Relaxed structures: AlRh

The amount of Mo in AlRh was varied, by putting it in place of one Al atom in cells of 32, 16 and 8 atoms. In each cell the atoms and the lattice relaxed.

AlRh (Pm-3m), relaxed in PW91 (GPAW):
{"group": "Pm-3m", "cell": {"a": 3.009}, "sites": [["Al", "1a", 0, 0, 0], ["Rh", "1b", 0.5, 0.5, 0.5]]}

Mo substituting for Al in AlRh (Pm-3m), 6.25% Mo, relaxed in PBE (Quantum ESPRESSO):
{"group": "Fm-3m", "cell": {"a": 12.063}, "sites": [["Al", "4b", 0, 0, 0.5], ["Al", "8c", 0.25, 0.25, 0.25], ["Al", "24d", 0, 0.25, 0.25], ["Al", "24e", 0, 0, 0.251], ["Mo", "4a", 0, 0, 0], ["Rh", "32f", 0.1252, 0.1252, 0.3748], ["Rh", "32f", 0.1258, 0.1258, 0.1258]]}

Mo substituting for Al in AlRh (Pm-3m), 12.5% Mo, spin-polarized, relaxed in PBE (Quantum ESPRESSO):
{"group": "Pm-3m", "cell": {"a": 6.056}, "sites": [["Al", "1b", 0.5, 0.5, 0.5], ["Al", "3c", 0, 0.5, 0.5], ["Al", "3d", 0, 0, 0.5], ["Mo", "1a", 0, 0, 0], ["Rh", "8g", 0.2529, 0.2529, 0.2529]]}

Mo substituting for Al in AlRh (Pm-3m), 25% Mo, spin-polarized, relaxed in PBE (Quantum ESPRESSO):
{"group": "Im-3m", "cell": {"a": 6.102}, "sites": [["Al", "6b", 0, 0, 0.5], ["Mo", "2a", 0, 0, 0], ["Rh", "8c", 0.25, 0.25, 0.25]]}

Mo substituting for Al in AlRh (Pm-3m), 25% Mo, spin-polarized, relaxed in PW91 (GPAW):
{"group": "Im-3m", "cell": {"a": 6.115}, "sites": [["Al", "6b", 0, 0, 0.5], ["Mo", "2a", 0, 0, 0], ["Rh", "8c", 0.25, 0.25, 0.25]]}

Mo substituting for Al in AlRh (Pm-3m), 25% Mo, spin-polarized, relaxed in r2SCAN (VASP) (doubtful):
{"group": "Im-3m", "cell": {"a": 6.064}, "sites": [["Al", "6b", 0, 0, 0.5], ["Mo", "2a", 0, 0, 0], ["Rh", "8c", 0.25, 0.25, 0.25]]}
